Relaxed structures: Mo3Os

In Mo3Os, one Os atom in 8 was replaced by Fe, Ru or Au. All runs used one cell of 32 atoms, in which the atoms and the lattice relaxed.

Fe substituting for Os in Mo3Os (Pm-3n), 1 in 8, spin-polarized, relaxed in PBEsol:
{"group": "Im-3", "cell": {"a": 9.864}, "sites": [["Fe", "2a", 0, 0, 0], ["Mo", "24g", 0, 0.1242, 0.2472], ["Mo", "24g", 0, 0.3748, 0.2503], ["Os", "6b", 0, 0, 0.5], ["Os", "8c", 0.25, 0.25, 0.25]]}

Ru substituting for Os in Mo3Os (Pm-3n), 1 in 8, relaxed in PBEsol:
{"group": "Im-3", "cell": {"a": 9.882}, "sites": [["Mo", "24g", 0, 0.1249, 0.25], ["Mo", "24g", 0, 0.3749, 0.2502], ["Os", "6b", 0, 0, 0.5], ["Os", "8c", 0.25, 0.25, 0.25], ["Ru", "2a", 0, 0, 0]]}

Au substituting for Os in Mo3Os (Pm-3n), 1 in 8, relaxed in PBEsol:
{"group": "Im-3", "cell": {"a": 9.901}, "sites": [["Au", "2a", 0, 0, 0], ["Mo", "24g", 0, 0.1263, 0.2542], ["Mo", "24g", 0, 0.3753, 0.2491], ["Os", "6b", 0, 0, 0.5], ["Os", "8c", 0.25, 0.25, 0.25]]}
